Relaxed structures from a DFT study of Sn on S's site in HfS2 (P-3m1)

They can include metastable forms and reference structures, such as a clean host or a free molecule. Learned potentials proposed many of the starting structures, and made any amorphous part.

A periodic cell (Hf18S35Sn, charge -2), relaxed in r2SCAN+rVV10:
54
Lattice="10.8913 0 0 5.4457 9.4321 0 0 0 11.7602" pbc="T T T"
Hf 9.061 3.146 0.008
Hf 12.677 3.106 0.021
Hf 10.892 6.251 0.013
S 3.681 2.049 1.417
S 7.249 2.074 1.421
S 5.447 5.223 1.427
S 9.068 5.27 1.444
S 12.716 5.267 1.434
S 7.295 8.333 1.42
S 10.901 8.369 1.414
S 14.524 8.36 1.411
Sn 10.925 2.069 1.955
S 1.744 1.11 4.44
S 5.442 1.096 4.393
S 9.173 1.125 4.434
S 3.61 4.214 4.449
S 7.285 4.22 4.449
S 12.727 7.343 4.399
S 5.451 7.369 4.445
S 9.067 7.352 4.404
S 10.892 4.2 4.464
Hf 3.625 0.022 5.801
Hf 7.287 0.029 5.768
Hf 10.897 6.325 5.847
Hf 0.008 0.015 5.935
Hf 5.449 3.183 5.856
Hf 9.082 3.174 5.937
Hf 12.695 3.173 5.934
Hf 7.269 6.322 5.873
Hf 14.531 6.317 5.879
S 3.651 2.099 7.282
S 7.234 2.087 7.271
S 5.455 5.266 7.305
S 9.09 5.298 7.323
S 12.696 5.292 7.315
S 7.296 8.396 7.314
S 10.897 8.426 7.252
S 14.481 8.397 7.294
S 10.894 2.117 7.364
S 1.839 1.036 10.312
S 5.449 1.025 10.308
S 9.071 1.037 10.326
S 3.64 4.176 10.323
S 7.274 4.166 10.305
S 10.9 4.176 10.331
S 5.449 7.304 10.293
S 9.09 7.309 10.307
S 12.698 7.314 10.31
Hf 5.429 3.136 11.743
Hf 3.627 6.25 11.744
Hf 7.264 6.267 11.727
Hf 5.459 9.383 11.708
Hf 9.072 9.408 11.75
Hf 12.722 9.412 11.738

A periodic cell (Hf18S35Sn), relaxed in r2SCAN+rVV10:
54
Lattice="10.8913 0 0 5.4457 9.4321 0 0 0 11.7602" pbc="T T T"
Hf 10.926 6.341 0.005
Hf 5.567 3.183 0.06
Hf 7.31 6.318 0.05
Hf 3.726 6.373 0.056
S 3.612 2.13 1.412
S 7.38 2.084 1.427
S 9.145 5.235 1.379
S 12.734 5.21 1.408
S 7.29 8.443 1.386
S 10.953 8.423 1.415
S 14.574 8.492 1.427
S 5.497 5.275 1.495
Sn 10.481 1.835 2.096
S 5.408 1.036 4.424
S 3.582 4.174 4.442
S 9.038 7.313 4.409
S 12.681 7.316 4.421
S 1.729 1.03 4.461
S 9.11 1.062 4.516
S 10.836 4.146 4.458
S 7.261 4.179 4.466
S 5.421 7.349 4.461
Hf 10.856 6.277 5.844
Hf 9.035 9.412 5.835
Hf 12.67 9.414 5.841
Hf 5.419 3.146 5.867
Hf 12.673 3.135 5.905
Hf 7.236 6.289 5.872
Hf 14.503 6.28 5.875
Hf 9.044 3.142 5.981
Hf 16.317 9.405 5.991
S 3.61 2.067 7.29
S 7.185 2.067 7.312
S 5.424 5.232 7.304
S 12.669 5.239 7.3
S 9.051 5.265 7.341
S 14.454 8.339 7.325
S 7.267 8.351 7.349
S 10.853 8.367 7.29
S 10.877 2.087 7.371
S 9.09 1.056 10.205
S 1.877 1.112 10.293
S 5.482 1.108 10.328
S 7.233 4.234 10.292
S 10.979 4.214 10.294
S 3.745 4.253 10.299
S 5.468 7.291 10.285
S 12.772 7.336 10.318
S 9.111 7.351 10.301
Hf 9.095 3.215 11.54
Hf 5.517 9.405 11.533
Hf 2.03 3.269 11.602
Hf 7.308 0.016 11.663
Hf 9.13 9.427 11.755

A periodic cell (Hf18S35Sn, atomic moments summing to 1.2 μB), relaxed in r2SCAN+rVV10:
54
Lattice="10.8913 0 0 5.4457 9.4321 0 0 0 11.7602" pbc="T T T"
Hf 5.454 3.124 0.009
Hf 10.87 6.288 0.004
S 3.594 2.073 1.412
S 7.253 2.068 1.416
S 5.43 5.225 1.434
S 12.696 5.221 1.408
S 9.073 5.264 1.418
S 7.241 8.391 1.384
S 10.888 8.381 1.422
S 14.539 8.403 1.374
Sn 10.833 2.042 1.955
S 5.459 1.075 4.434
S 9.096 7.362 4.438
S 12.732 7.355 4.433
S 1.802 1.088 4.459
S 9.133 1.096 4.468
S 3.638 4.207 4.457
S 7.298 4.208 4.463
S 10.905 4.181 4.466
S 5.467 7.372 4.46
Hf 7.273 0.022 5.843
Hf 0.018 0.012 5.937
Hf 3.647 0.023 5.87
Hf 1.837 3.177 5.934
Hf 5.467 3.17 5.875
Hf 9.091 3.175 5.946
Hf 3.655 6.307 5.876
Hf 7.287 6.314 5.87
Hf 10.912 6.307 5.862
S 3.66 2.107 7.315
S 7.264 2.1 7.313
S 5.47 5.26 7.308
S 9.101 5.288 7.327
S 12.722 5.282 7.32
S 7.299 8.402 7.321
S 10.916 8.409 7.29
S 14.517 8.401 7.311
S 10.915 2.117 7.354
S 1.833 1.044 10.275
S 5.434 1.049 10.309
S 9.062 1.063 10.301
S 3.635 4.177 10.307
S 7.22 4.177 10.3
S 10.872 4.162 10.337
S 5.438 7.247 10.259
S 9.069 7.316 10.294
S 12.699 7.317 10.309
Hf 5.455 9.34 11.554
Hf 1.868 3.158 11.693
Hf 9.012 3.187 11.7
Hf 9.065 9.393 11.743
Hf 12.686 9.411 11.715
Hf 3.627 6.281 11.756
Hf 7.251 6.267 11.757

A periodic cell (Hf18S35Sn, charge +2), relaxed in r2SCAN+rVV10:
54
Lattice="10.8913 0 0 5.4457 9.4321 0 0 0 11.7602" pbc="T T T"
Hf 10.944 6.266 0.023
Hf 5.528 3.098 0.122
Hf 3.721 6.274 0.092
Hf 7.33 6.267 0.106
S 3.615 2.077 1.44
S 12.75 5.138 1.429
S 10.952 8.354 1.438
S 7.376 2.043 1.471
S 5.507 5.201 1.527
S 9.168 5.189 1.467
S 14.534 8.344 1.47
S 7.36 8.361 1.461
Sn 10.758 1.588 2.366
S 1.648 1.162 4.326
S 5.392 1.113 4.354
S 9.104 1.148 4.363
S 3.559 4.232 4.423
S 7.228 4.226 4.43
S 10.823 4.188 4.418
S 5.391 7.423 4.427
S 8.998 7.375 4.351
S 12.67 7.38 4.354
Hf 10.835 6.336 5.742
Hf 3.608 0.031 5.76
Hf 7.163 0.021 5.775
Hf 5.392 3.204 5.835
Hf 7.2 6.33 5.82
Hf 14.478 6.332 5.822
Hf 12.654 3.249 5.933
Hf 10.831 0.021 5.962
Hf 9.02 3.247 5.953
S 3.561 2.093 7.236
S 7.206 2.093 7.245
S 10.823 8.441 7.199
S 10.84 2.146 7.332
S 5.387 5.288 7.274
S 9.043 5.347 7.281
S 12.623 5.341 7.271
S 14.417 8.447 7.262
S 7.254 8.456 7.257
S 3.787 4.179 10.297
S 5.514 7.213 10.339
S 9.129 7.286 10.325
S 12.786 7.279 10.334
S 1.818 1.04 10.385
S 5.505 1.048 10.354
S 9.199 1.046 10.416
S 10.944 4.101 10.383
S 7.269 4.165 10.351
Hf 2.056 3.229 11.6
Hf 9.012 3.215 11.69
Hf 5.524 9.24 11.676
Hf 9.142 9.366 11.747
Hf 12.748 9.36 11.719

A periodic cell (Hf18S35Sn, charge +2, atomic moments summing to 1.2 μB), relaxed in r2SCAN+rVV10:
54
Lattice="10.8913 0 0 5.4457 9.4321 0 0 0 11.7602" pbc="T T T"
Hf 5.4 3.138 0.077
Hf 7.244 6.332 0.084
Hf 14.505 6.294 0.076
S 3.6 2.068 1.45
S 7.34 2.114 1.409
S 9.084 5.18 1.403
S 12.685 5.217 1.43
S 7.26 8.42 1.443
S 10.891 8.393 1.424
S 14.531 8.421 1.425
S 5.434 5.241 1.486
Sn 11.089 1.922 2.352
S 1.733 1.101 4.366
S 5.448 1.071 4.389
S 10.885 4.13 4.426
S 3.608 4.181 4.436
S 7.287 4.181 4.442
S 9.067 7.329 4.379
S 12.723 7.325 4.389
S 5.451 7.366 4.439
S 9.129 1.09 4.45
Hf 3.653 6.276 5.841
Hf 7.262 6.282 5.841
Hf 10.891 6.289 5.789
Hf 9.126 9.407 5.814
Hf 12.702 9.429 5.792
Hf 5.449 3.17 5.853
Hf 9.055 3.162 5.971
Hf 12.713 3.185 5.959
Hf 16.308 9.401 5.97
S 10.888 8.383 7.239
S 3.633 2.057 7.268
S 7.234 2.064 7.296
S 5.453 5.249 7.296
S 9.095 5.283 7.302
S 12.691 5.284 7.293
S 7.301 8.405 7.273
S 14.478 8.375 7.298
S 10.903 2.095 7.35
S 1.794 1.06 10.319
S 5.445 1.077 10.338
S 9.114 1.072 10.344
S 3.687 4.218 10.324
S 7.164 4.238 10.276
S 5.452 7.262 10.306
S 9.053 7.316 10.332
S 12.722 7.323 10.325
S 10.891 4.147 10.35
Hf 1.903 3.189 11.639
Hf 8.889 3.261 11.562
Hf 5.447 9.308 11.619
Hf 9.09 9.416 11.725
Hf 12.702 9.416 11.735
Hf 10.895 6.31 11.758

A periodic cell (Hf18S35Sn, charge +4), relaxed in r2SCAN+rVV10:
54
Lattice="10.8913 0 0 5.4457 9.4321 0 0 0 11.7602" pbc="T T T"
Hf 5.469 3.147 0.117
Hf 7.3 6.311 0.144
Hf 14.528 6.316 0.125
S 3.56 2.136 1.424
S 7.386 2.129 1.411
S 9.124 5.147 1.409
S 12.698 5.166 1.424
S 10.913 8.402 1.43
S 7.194 8.477 1.401
S 14.613 8.485 1.408
S 5.463 5.256 1.521
Sn 10.872 2.094 2.757
S 1.733 1.085 4.388
S 5.438 1.053 4.357
S 9.142 1.081 4.388
S 10.887 4.103 4.391
S 3.586 4.161 4.433
S 7.291 4.161 4.433
S 9.063 7.324 4.356
S 12.707 7.323 4.358
S 5.438 7.372 4.427
Hf 5.436 3.153 5.823
Hf 3.638 6.272 5.815
Hf 7.241 6.276 5.808
Hf 10.887 6.324 5.783
Hf 9.112 9.403 5.778
Hf 12.648 9.398 5.781
Hf 1.853 3.163 6.011
Hf 9.02 3.163 6.008
Hf 5.436 9.37 6.005
S 10.881 8.376 7.22
S 3.646 2.029 7.276
S 7.233 2.029 7.273
S 10.885 2.088 7.344
S 5.438 5.233 7.262
S 9.104 5.282 7.273
S 12.665 5.283 7.276
S 7.316 8.387 7.272
S 14.451 8.388 7.27
S 1.799 1.093 10.335
S 5.461 1.112 10.347
S 9.118 1.083 10.312
S 10.915 4.163 10.335
S 3.755 4.27 10.29
S 7.158 4.277 10.283
S 5.465 7.206 10.285
S 12.761 7.325 10.349
S 9.058 7.331 10.358
Hf 2.013 3.266 11.542
Hf 8.915 3.265 11.511
Hf 5.459 9.243 11.502
Hf 3.67 0.009 11.74
Hf 7.26 0.004 11.726
Hf 10.911 6.328 11.743

A periodic cell (Hf18S35Sn, charge -1, atomic moments summing to 0.6 μB), relaxed in r2SCAN+rVV10:
54
Lattice="10.8913 0 0 5.4457 9.4321 0 0 0 11.7602" pbc="T T T"
Hf 5.425 3.122 0.006
Hf 12.663 3.109 0.007
Hf 10.893 6.271 0.017
Hf 9.079 9.395 0.004
S 3.646 2.062 1.438
S 7.281 2.075 1.415
S 5.448 5.221 1.434
S 12.714 5.244 1.44
S 9.084 5.263 1.438
S 7.29 8.345 1.421
S 10.916 8.378 1.427
S 14.545 8.368 1.401
Sn 10.889 2.041 1.988
S 5.442 1.084 4.41
S 9.069 7.351 4.41
S 12.723 7.351 4.414
S 1.745 1.094 4.458
S 9.154 1.101 4.472
S 3.61 4.215 4.457
S 7.288 4.219 4.462
S 10.89 4.199 4.473
S 5.448 7.38 4.461
Hf 3.627 0.019 5.815
Hf 7.273 0.024 5.804
Hf 5.448 3.182 5.864
Hf 9.083 3.182 5.949
Hf 12.702 3.177 5.938
Hf 7.266 6.329 5.878
Hf 10.896 6.329 5.856
Hf 14.533 6.319 5.888
Hf 0.013 0.015 5.966
S 3.652 2.097 7.289
S 7.239 2.097 7.29
S 5.455 5.264 7.309
S 9.087 5.297 7.326
S 12.701 5.289 7.318
S 7.3 8.394 7.331
S 10.892 8.42 7.276
S 14.485 8.396 7.319
S 10.897 2.12 7.373
S 1.855 1.033 10.307
S 5.456 1.033 10.324
S 9.081 1.037 10.316
S 3.633 4.162 10.325
S 7.251 4.174 10.309
S 10.906 4.2 10.316
S 5.455 7.278 10.286
S 9.096 7.316 10.313
S 12.715 7.315 10.316
Hf 9.063 3.167 11.719
Hf 7.269 6.266 11.747
Hf 5.472 9.364 11.654
Hf 12.73 9.408 11.729
Hf 3.625 6.244 11.756

A periodic cell (Hf18S35Sn, charge +1, atomic moments summing to 0.6 μB), relaxed in r2SCAN+rVV10:
54
Lattice="10.8913 0 0 5.4457 9.4321 0 0 0 11.7602" pbc="T T T"
Hf 10.928 6.291 0.02
Hf 5.552 3.137 0.074
Hf 3.723 6.315 0.067
Hf 7.312 6.277 0.071
S 3.615 2.1 1.419
S 9.146 5.225 1.435
S 12.742 5.166 1.421
S 7.323 8.383 1.432
S 10.944 8.377 1.432
S 14.532 8.39 1.45
S 7.328 2.035 1.459
S 5.497 5.226 1.505
Sn 10.579 1.779 2.189
S 1.716 1.1 4.433
S 5.399 1.077 4.388
S 9.117 1.108 4.401
S 3.569 4.205 4.44
S 7.243 4.207 4.443
S 10.849 4.182 4.442
S 5.408 7.383 4.447
S 9.028 7.351 4.388
S 12.669 7.352 4.392
Hf 3.588 0.023 5.797
Hf 7.182 0.001 5.813
Hf 7.222 6.317 5.841
Hf 10.848 6.309 5.81
Hf 5.405 3.178 5.853
Hf 9.039 3.208 5.946
Hf 12.669 3.187 5.935
Hf 14.486 6.313 5.852
Hf 10.877 0.009 5.965
S 10.847 8.411 7.248
S 3.605 2.091 7.283
S 7.219 2.085 7.27
S 5.41 5.265 7.286
S 9.046 5.298 7.309
S 12.654 5.293 7.299
S 7.261 8.397 7.308
S 14.445 8.414 7.282
S 10.845 2.117 7.35
S 9.134 1.038 10.316
S 5.48 1.063 10.336
S 3.766 4.21 10.274
S 7.258 4.186 10.326
S 5.479 7.241 10.304
S 9.113 7.305 10.314
S 12.774 7.292 10.326
S 1.832 1.066 10.354
S 10.944 4.135 10.361
Hf 2.059 3.255 11.588
Hf 5.507 9.306 11.623
Hf 9.049 3.184 11.665
Hf 12.733 9.39 11.69
Hf 9.126 9.383 11.759

A periodic cell (Hf18S35Sn, charge +3, atomic moments summing to 0.6 μB), relaxed in r2SCAN+rVV10:
54
Lattice="10.8913 0 0 5.4457 9.4321 0 0 0 11.7602" pbc="T T T"
Hf 10.932 6.328 0.006
Hf 5.492 3.154 0.128
Hf 3.678 6.33 0.135
Hf 7.309 6.334 0.138
S 3.58 2.139 1.429
S 7.416 2.135 1.425
S 9.148 5.165 1.419
S 12.717 5.165 1.429
S 10.938 8.409 1.438
S 7.248 8.489 1.422
S 14.616 8.495 1.435
S 5.493 5.263 1.543
Sn 10.801 1.953 2.641
S 5.409 1.029 4.376
S 1.696 1.066 4.386
S 9.102 1.061 4.419
S 3.567 4.146 4.442
S 7.255 4.14 4.449
S 10.846 4.077 4.409
S 5.408 7.349 4.442
S 9.024 7.305 4.362
S 12.682 7.308 4.369
Hf 5.406 3.125 5.848
Hf 7.219 6.254 5.824
Hf 10.855 6.278 5.766
Hf 14.493 6.253 5.831
Hf 9.075 9.383 5.794
Hf 12.618 9.375 5.808
Hf 9.008 3.147 6.008
Hf 12.695 3.149 5.987
Hf 5.404 9.357 6.005
S 10.842 8.345 7.23
S 3.6 2.014 7.279
S 7.206 2.015 7.289
S 5.407 5.214 7.276
S 9.071 5.27 7.29
S 12.636 5.263 7.281
S 7.279 8.367 7.284
S 14.428 8.363 7.287
S 10.862 2.067 7.355
S 1.835 1.099 10.324
S 9.141 1.092 10.32
S 10.94 4.173 10.334
S 3.785 4.278 10.309
S 7.187 4.275 10.3
S 5.484 7.235 10.32
S 5.487 1.115 10.364
S 9.099 7.341 10.354
S 12.783 7.333 10.36
Hf 2.035 3.269 11.546
Hf 8.952 3.275 11.529
Hf 5.494 9.299 11.534
Hf 7.291 0.006 11.732
Hf 3.684 0.004 11.754

A periodic cell (Hf18S35Sn, charge +4), relaxed in r2SCAN+rVV10:
54
Lattice="10.8913 0 0 5.4457 9.4321 0 0 0 11.7602" pbc="T T T"
Hf 5.384 3.159 0.084
Hf 7.215 6.337 0.107
Hf 14.434 6.341 0.071
S 7.29 2.148 1.392
S 3.485 2.16 1.4
S 9.03 5.177 1.384
S 12.622 5.195 1.39
S 10.825 8.42 1.404
S 7.11 8.487 1.38
S 14.522 8.488 1.379
S 5.37 5.279 1.464
Sn 10.948 2.082 2.79
S 5.507 1.019 4.4
S 1.809 1.057 4.418
S 9.207 1.054 4.413
S 10.957 4.086 4.42
S 9.143 7.302 4.399
S 12.772 7.297 4.394
S 3.655 4.13 4.459
S 7.369 4.132 4.458
S 5.513 7.345 4.456
Hf 5.512 3.128 5.847
Hf 3.715 6.24 5.833
Hf 7.317 6.246 5.837
Hf 10.958 6.298 5.821
Hf 9.187 9.373 5.832
Hf 12.725 9.372 5.814
Hf 1.931 3.133 6.045
Hf 9.093 3.133 6.034
Hf 5.511 9.343 6.034
S 3.722 2.01 7.311
S 7.303 2.007 7.3
S 5.511 5.207 7.287
S 9.172 5.249 7.301
S 12.741 5.253 7.3
S 10.959 8.349 7.261
S 7.378 8.358 7.303
S 14.528 8.357 7.292
S 10.959 2.06 7.365
S 3.669 4.282 10.249
S 7.08 4.294 10.249
S 5.383 7.233 10.236
S 1.71 1.111 10.316
S 5.375 1.121 10.326
S 9.038 1.107 10.297
S 10.822 4.172 10.32
S 8.98 7.353 10.334
S 12.659 7.355 10.318
Hf 1.93 3.287 11.513
Hf 8.819 3.283 11.498
Hf 5.371 9.254 11.479
Hf 3.573 0.03 11.722
Hf 7.177 0.026 11.712
Hf 10.824 6.342 11.725

A periodic cell (Hf18S35Sn, charge +3, atomic moments summing to 0.6 μB), relaxed in r2SCAN+rVV10:
54
Lattice="10.8913 0 0 5.4457 9.4321 0 0 0 11.7602" pbc="T T T"
Hf 3.684 0.019 0.027
Hf 7.293 0.017 0.001
Hf 10.938 6.337 0.043
Hf 5.492 3.161 0.165
Hf 3.684 6.349 0.157
Hf 7.308 6.352 0.168
S 7.403 2.146 1.467
S 3.585 2.155 1.473
S 9.15 5.196 1.461
S 12.731 5.183 1.461
S 10.94 8.422 1.468
S 7.276 8.488 1.475
S 14.593 8.486 1.483
S 5.49 5.275 1.568
Sn 10.824 1.837 2.609
S 1.699 1.089 4.41
S 5.422 1.052 4.407
S 9.121 1.085 4.432
S 10.862 4.105 4.436
S 9.031 7.329 4.391
S 12.696 7.328 4.393
S 3.58 4.173 4.469
S 7.261 4.164 4.474
S 5.422 7.372 4.472
Hf 10.865 6.286 5.778
Hf 9.097 9.399 5.829
Hf 12.629 9.39 5.837
Hf 5.416 3.148 5.877
Hf 7.23 6.272 5.854
Hf 14.506 6.277 5.86
Hf 9.032 3.184 6.02
Hf 12.699 3.182 6.006
Hf 5.414 9.378 6.039
S 3.603 2.037 7.3
S 7.229 2.038 7.302
S 5.417 5.236 7.308
S 9.083 5.294 7.319
S 12.646 5.29 7.308
S 7.292 8.389 7.313
S 10.857 8.363 7.257
S 14.438 8.387 7.319
S 10.872 2.089 7.381
S 3.785 4.287 10.335
S 7.199 4.279 10.345
S 1.825 1.111 10.376
S 5.488 1.127 10.395
S 9.156 1.11 10.377
S 10.941 4.179 10.382
S 5.491 7.262 10.363
S 12.784 7.349 10.386
S 9.104 7.358 10.389
Hf 2.044 3.287 11.591
Hf 8.958 3.291 11.599
Hf 5.495 9.318 11.613

A periodic cell (Hf18S35Sn, charge +2, atomic moments summing to 1.2 μB), relaxed in r2SCAN+rVV10:
54
Lattice="10.8913 0 0 5.4457 9.4321 0 0 0 11.7602" pbc="T T T"
Hf 3.688 0.001 0.006
Hf 10.937 6.314 0.005
Hf 5.546 3.152 0.07
Hf 3.702 6.341 0.085
Hf 7.332 6.312 0.084
S 3.611 2.138 1.415
S 7.369 2.09 1.433
S 9.15 5.209 1.417
S 12.742 5.169 1.414
S 7.292 8.436 1.431
S 10.95 8.399 1.426
S 14.583 8.452 1.442
S 5.504 5.253 1.486
Sn 10.594 1.973 2.35
S 5.38 1.076 4.409
S 9.075 1.1 4.42
S 9.006 7.356 4.415
S 12.646 7.353 4.407
S 1.713 1.094 4.463
S 3.547 4.202 4.46
S 7.219 4.199 4.455
S 10.832 4.159 4.457
S 5.385 7.383 4.456
Hf 3.574 0.024 5.832
Hf 7.192 6.305 5.849
Hf 10.829 6.316 5.827
Hf 12.594 9.428 5.84
Hf 5.381 3.173 5.864
Hf 14.462 6.309 5.861
Hf 9 3.198 5.976
Hf 12.664 3.177 5.973
Hf 16.297 9.426 5.978
S 3.593 2.092 7.316
S 7.192 2.077 7.293
S 5.381 5.262 7.296
S 9.027 5.296 7.315
S 12.632 5.296 7.312
S 7.237 8.396 7.317
S 10.83 8.402 7.274
S 14.419 8.421 7.292
S 10.823 2.114 7.36
S 1.835 1.086 10.343
S 5.49 1.088 10.341
S 9.145 1.061 10.304
S 7.231 4.241 10.301
S 10.955 4.165 10.336
S 3.788 4.263 10.264
S 5.482 7.268 10.312
S 9.118 7.343 10.338
S 12.783 7.324 10.342
Hf 2.074 3.274 11.546
Hf 9.033 3.217 11.578
Hf 5.507 9.327 11.608
Hf 12.739 9.429 11.708

A periodic cell (Hf36S71Sn, charge +1, atomic moments summing to 0.6 μB), relaxed in r2SCAN+rVV10:
108
Lattice="10.8913 -6.2881 -5.8801 0 12.5762 -5.8801 10.8913 6.2881 5.8801" pbc="T T T"
Sn 10.867 8.266 -9.615
S 10.937 -2.128 -7.296
S 9.115 1.036 -7.305
S 12.748 1.039 -7.296
S 7.305 4.18 -7.329
S 10.938 4.204 -7.295
S 14.56 4.183 -7.306
S 5.485 7.333 -7.329
S 16.375 7.326 -7.3
S 9.18 7.366 -7.324
S 12.722 7.351 -7.276
S 10.939 10.443 -7.278
S 3.66 10.47 -7.304
S 7.315 10.469 -7.297
S 14.545 10.46 -7.281
S 18.191 10.456 -7.303
Hf 7.294 0.017 -5.851
Hf 10.927 0.005 -5.856
Hf 5.481 3.129 -5.889
Hf 9.121 3.139 -5.89
Hf 12.748 3.136 -5.876
Hf 3.666 6.27 -5.892
Hf 7.28 6.268 -5.913
Hf 14.576 6.267 -5.871
Hf 1.868 9.389 -5.851
Hf 5.487 9.426 -5.885
Hf 16.377 9.418 -5.865
Hf 18.176 12.547 -5.876
Hf 3.667 12.551 -5.86
Hf 7.29 12.565 -5.879
Hf 14.563 12.56 -5.869
Hf 14.566 0.016 -5.842
Hf 10.94 6.268 -5.802
Hf 9.11 9.44 -5.807
Hf 12.76 9.435 -5.787
S 9.116 -1.082 -4.459
S 5.505 5.238 -4.463
S 9.09 5.236 -4.45
S 7.291 8.351 -4.452
S 12.736 -1.074 -4.446
S 7.304 2.102 -4.441
S 10.925 2.092 -4.438
S 14.556 2.1 -4.424
S 12.763 5.225 -4.423
S 16.37 5.226 -4.434
S 3.686 8.36 -4.441
S 10.924 8.374 -4.39
S 14.575 8.358 -4.417
S 18.182 8.361 -4.426
S 1.842 11.508 -4.445
S 5.481 11.511 -4.436
S 9.114 11.538 -4.426
S 12.741 11.542 -4.416
S 16.382 11.518 -4.431
S 20.005 11.51 -4.449
S 18.13 4.211 -1.456
S 10.926 16.679 -1.454
S 5.471 1.047 -1.407
S 9.11 1.036 -1.425
S 12.75 1.037 -1.418
S 16.374 1.043 -1.414
S 20.024 1.034 -1.424
S 1.822 1.051 -1.396
S 3.717 4.214 -1.445
S 7.288 4.177 -1.412
S 10.926 4.181 -1.422
S 14.561 4.179 -1.412
S 5.485 7.324 -1.415
S 9.11 7.316 -1.418
S 12.748 7.316 -1.417
S 16.372 7.321 -1.421
S 7.3 10.461 -1.424
S 10.931 10.464 -1.419
S 14.557 10.461 -1.436
S 9.113 13.596 -1.418
S 12.742 13.603 -1.424
Hf 1.957 3.2 -0.101
Hf 19.914 3.188 -0.13
Hf 10.919 18.721 -0.098
Hf 10.928 0.003 0.003
Hf 9.121 3.135 0.009
Hf 12.746 3.139 0.015
Hf 16.356 3.133 0.042
Hf 7.298 6.279 0.022
Hf 10.928 6.278 0.016
Hf 14.557 6.276 0.024
Hf 5.489 9.419 0.008
Hf 9.115 9.413 0.01
Hf 12.747 9.415 0.009
Hf 10.928 12.55 0.019
Hf 7.304 12.556 0.011
Hf 9.103 15.675 0.026
Hf 5.515 3.133 0.051
S 3.62 2.092 1.44
S 10.926 2.083 1.443
S 18.229 2.087 1.426
S 9.115 5.222 1.448
S 7.297 8.373 1.45
S 10.932 8.37 1.445
S 14.57 8.379 1.445
S 9.113 11.506 1.45
S 12.759 11.512 1.441
S 7.303 2.076 1.458
S 14.554 2.079 1.456
S 5.484 5.231 1.465
S 12.743 5.228 1.453
S 16.38 5.232 1.457
S 10.931 14.648 1.453

A periodic cell (Hf36S71Sn, charge +2, atomic moments summing to 1.2 μB), relaxed in r2SCAN+rVV10:
108
Lattice="10.8913 -6.2881 -5.8801 0 12.5762 -5.8801 10.8913 6.2881 5.8801" pbc="T T T"
Sn 11.152 8.203 -9.463
S 12.633 7.38 -7.355
S 10.889 -2.141 -7.299
S 9.065 1.045 -7.302
S 12.704 1.046 -7.315
S 7.254 4.195 -7.319
S 10.879 4.221 -7.301
S 14.511 4.191 -7.336
S 5.44 7.341 -7.318
S 16.333 7.346 -7.338
S 9.103 7.365 -7.291
S 3.619 10.471 -7.313
S 7.274 10.475 -7.292
S 10.879 10.453 -7.286
S 14.493 10.48 -7.302
S 18.156 10.485 -7.316
Hf 10.901 0.013 -5.878
Hf 9.075 3.147 -5.895
Hf 12.698 3.149 -5.894
Hf 7.232 6.284 -5.894
Hf 14.566 6.264 -5.908
Hf 1.829 9.392 -5.851
Hf 5.444 9.436 -5.88
Hf 16.33 9.438 -5.895
Hf 19.943 9.4 -5.854
Hf 7.255 12.576 -5.877
Hf 18.15 12.563 -5.88
Hf 14.534 0.036 -5.85
Hf 7.225 0.075 -5.839
Hf 10.852 6.271 -5.789
Hf 9.052 9.45 -5.79
Hf 12.702 9.48 -5.793
S 9.072 -1.123 -4.493
S 12.699 -1.084 -4.477
S 10.887 2.091 -4.451
S 16.322 5.249 -4.473
S 12.73 5.26 -4.465
S 14.517 8.356 -4.468
S 16.342 11.533 -4.451
S 19.992 11.544 -4.473
S 1.798 11.554 -4.464
S 7.257 2.114 -4.429
S 14.516 2.119 -4.446
S 5.446 5.243 -4.446
S 9.042 5.231 -4.431
S 3.636 8.378 -4.433
S 7.237 8.367 -4.43
S 10.894 8.384 -4.398
S 18.13 8.375 -4.448
S 5.43 11.534 -4.447
S 9.076 11.558 -4.424
S 12.701 11.562 -4.428
S 1.796 1.056 -1.45
S 3.709 4.233 -1.474
S 18.043 4.253 -1.521
S 7.262 10.478 -1.452
S 10.896 16.679 -1.474
S 5.447 1.064 -1.429
S 9.067 1.052 -1.433
S 12.701 1.054 -1.435
S 16.338 1.064 -1.418
S 20.01 1.073 -1.414
S 7.258 4.194 -1.422
S 10.887 4.197 -1.438
S 14.523 4.197 -1.425
S 5.444 7.331 -1.433
S 9.066 7.333 -1.434
S 12.707 7.335 -1.432
S 16.331 7.333 -1.427
S 10.889 10.488 -1.434
S 14.515 10.48 -1.441
S 9.081 13.625 -1.435
S 12.702 13.62 -1.426
Hf 1.946 3.208 -0.164
Hf 19.761 3.269 -0.223
Hf 3.648 -0.013 -0.028
Hf 10.881 0.028 -0.008
Hf 14.522 0.002 -0.013
Hf 16.257 3.142 0.044
Hf 5.481 3.151 0.034
Hf 9.071 3.155 0.003
Hf 12.678 3.156 -0.004
Hf 7.266 6.295 0.016
Hf 10.885 6.298 0
Hf 14.501 6.3 0.021
Hf 5.452 9.424 -0.027
Hf 9.075 9.432 -0.01
Hf 12.695 9.432 -0.001
Hf 16.314 9.45 -0.007
Hf 7.271 12.572 -0.029
Hf 10.888 12.565 0.015
Hf 14.511 12.573 -0.001
S 3.583 2.096 1.417
S 10.889 2.097 1.437
S 18.227 2.138 1.392
S 9.078 5.243 1.442
S 12.694 5.24 1.44
S 16.33 5.246 1.449
S 7.252 8.397 1.432
S 10.884 8.388 1.432
S 14.517 8.395 1.44
S 9.059 11.527 1.432
S 12.706 11.524 1.441
S 10.885 14.67 1.449
S 7.265 2.094 1.451
S 14.508 2.091 1.453
S 5.442 5.246 1.452
Hf 10.902 6.136 5.725
